Relaxed structures: Au2CuSn

In Au2CuSn, every Cu atom was replaced by Pd or In. Each began in the structure of Au2CuSn, and the atoms and the lattice relaxed within its symmetry.

Au2CuSn (R3m), relaxed in r2SCAN+D3(BJ)-ATM (our DFT code):
{"group": "R3m", "cell": {"a": 4.332, "c": 13.816}, "sites": [["Au", "3a", 0, 0, 0.0006], ["Au", "3a", 0, 0, 0.791], ["Cu", "3a", 0, 0, 0.4035], ["Sn", "3a", 0, 0, 0.2142]]}

Au2CuSn (R3m), relaxed in TM (VASP):
{"group": "R3m", "cell": {"a": 4.337, "c": 13.514}, "sites": [["Au", "3a", 0, 0, 0.0011], ["Au", "3a", 0, 0, 0.2145], ["Cu", "3a", 0, 0, 0.5906], ["Sn", "3a", 0, 0, 0.7845]]}

Au2CuSn (R3m), relaxed in HSE03 (our DFT code):
{"group": "R3m", "cell": {"a": 4.414, "c": 13.65}, "sites": [["Au", "3a", 0, 0, 0.0007], ["Au", "3a", 0, 0, 0.7903], ["Cu", "3a", 0, 0, 0.406], ["Sn", "3a", 0, 0, 0.2123]]}

Au2PdSn (R3m), unstable to distortion according to a learned potential, relaxed in PBEsol (our DFT code):
{"group": "R3m", "cell": {"a": 4.464, "c": 13.585}, "sites": [["Au", "3a", 0, 0, 0.0002], ["Au", "3a", 0, 0, 0.2047], ["Pd", "3a", 0, 0, 0.5959], ["Sn", "3a", 0, 0, 0.7898]]}

Au2PdSn (R3m), unstable to distortion according to a learned potential, relaxed in r2SCAN+D3(BJ)-ATM (our DFT code):
{"group": "R3m", "cell": {"a": 4.486, "c": 13.656}, "sites": [["Au", "3a", 0, 0, 0.7968], ["Au", "3a", 0, 0, 0.9999], ["Pd", "3a", 0, 0, 0.4032], ["Sn", "3a", 0, 0, 0.2094]]}

Au2PdSn (R3m), unstable to distortion according to a learned potential, relaxed in TM (VASP):
{"group": "R3m", "cell": {"a": 4.503, "c": 13.276}, "sites": [["Au", "3a", 0, 0, 0.0019], ["Au", "3a", 0, 0, 0.2104], ["Pd", "3a", 0, 0, 0.5895], ["Sn", "3a", 0, 0, 0.7889]]}

Au2PdSn (R3m), unstable to distortion according to a learned potential, relaxed in HSE06 (our DFT code):
{"group": "R3m", "cell": {"a": 4.529, "c": 13.516}, "sites": [["Au", "3a", 0, 0, 0.0002], ["Au", "3a", 0, 0, 0.2054], ["Pd", "3a", 0, 0, 0.5949], ["Sn", "3a", 0, 0, 0.7902]]}

Au2PdSn (R3m), unstable to distortion according to a learned potential, relaxed in HSE03 (our DFT code):
{"group": "R3m", "cell": {"a": 4.531, "c": 13.557}, "sites": [["Au", "3a", 0, 0, 0.0001], ["Au", "3a", 0, 0, 0.205], ["Pd", "3a", 0, 0, 0.5953], ["Sn", "3a", 0, 0, 0.7903]]}

Au2InSn (R3m), relaxed in PBEsol (our DFT code):
{"group": "R3m", "cell": {"a": 4.027, "c": 19.258}, "sites": [["Au", "3a", 0, 0, 0.8109], ["Au", "3a", 0, 0, 0.9768], ["In", "3a", 0, 0, 0.3963], ["Sn", "3a", 0, 0, 0.2253]]}

Au2InSn (R3m), relaxed in r2SCAN+D3(BJ)-ATM (our DFT code):
{"group": "R3m", "cell": {"a": 4.027, "c": 19.464}, "sites": [["Au", "3a", 0, 0, 0.0232], ["Au", "3a", 0, 0, 0.1893], ["In", "3a", 0, 0, 0.6039], ["Sn", "3a", 0, 0, 0.7744]]}

Au2InSn (R3m), relaxed in TM (VASP):
{"group": "R3m", "cell": {"a": 4.02, "c": 19.244}, "sites": [["Au", "3a", 0, 0, 0.0232], ["Au", "3a", 0, 0, 0.1893], ["In", "3a", 0, 0, 0.6038], ["Sn", "3a", 0, 0, 0.7745]]}

Au2InSn (R3m), relaxed in HSE06 (our DFT code):
{"group": "R3m", "cell": {"a": 4.002, "c": 20.078}, "sites": [["Au", "3a", 0, 0, 0.0237], ["Au", "3a", 0, 0, 0.1889], ["In", "3a", 0, 0, 0.6042], ["Sn", "3a", 0, 0, 0.7739]]}

Au2InSn (R3m), relaxed in HSE03 (our DFT code):
{"group": "R3m", "cell": {"a": 4.009, "c": 20.087}, "sites": [["Au", "3a", 0, 0, 0.8111], ["Au", "3a", 0, 0, 0.9764], ["In", "3a", 0, 0, 0.3958], ["Sn", "3a", 0, 0, 0.226]]}

Au2PdSn (R3m), held on the lattice of Au2CuSn, relaxed in r2SCAN (our DFT code):
{"group": "R3m", "cell": {"a": 4.345, "c": 13.884}, "sites": [["Au", "3a", 0, 0, 0.0034], ["Au", "3a", 0, 0, 0.2022], ["Pd", "3a", 0, 0, 0.5973], ["Sn", "3a", 0, 0, 0.7877]]}

Au2PdSn (R3m), held on the lattice of Au2CuSn, relaxed in PBEsol (our DFT code):
{"group": "R3m", "cell": {"a": 4.316, "c": 13.737}, "sites": [["Au", "3a", 0, 0, 0.7962], ["Au", "3a", 0, 0, 0.9965], ["Pd", "3a", 0, 0, 0.4038], ["Sn", "3a", 0, 0, 0.2128]]}

Au2PdSn (R3m), held on the lattice of Au2CuSn, relaxed in r2SCAN+D3(BJ)-ATM (our DFT code):
{"group": "R3m", "cell": {"a": 4.331, "c": 13.822}, "sites": [["Au", "3a", 0, 0, 0.0036], ["Au", "3a", 0, 0, 0.2026], ["Pd", "3a", 0, 0, 0.5969], ["Sn", "3a", 0, 0, 0.7876]]}

Au2PdSn (R3m), held on the lattice of Au2CuSn, relaxed in TM (VASP):
{"group": "R3m", "cell": {"a": 4.333, "c": 13.545}, "sites": [["Au", "3a", 0, 0, 0.0039], ["Au", "3a", 0, 0, 0.2065], ["Pd", "3a", 0, 0, 0.5928], ["Sn", "3a", 0, 0, 0.7875]]}

Au2PdSn (R3m), held on the lattice of Au2CuSn, relaxed in HSE06 (our DFT code):
{"group": "R3m", "cell": {"a": 4.409, "c": 13.628}, "sites": [["Au", "3a", 0, 0, 0.7955], ["Au", "3a", 0, 0, 0.9976], ["Pd", "3a", 0, 0, 0.4047], ["Sn", "3a", 0, 0, 0.2114]]}

Au2PdSn (R3m), held on the lattice of Au2CuSn, relaxed in HSE03 (our DFT code):
{"group": "R3m", "cell": {"a": 4.412, "c": 13.656}, "sites": [["Au", "3a", 0, 0, 0.7957], ["Au", "3a", 0, 0, 0.9977], ["Pd", "3a", 0, 0, 0.4045], ["Sn", "3a", 0, 0, 0.2113]]}
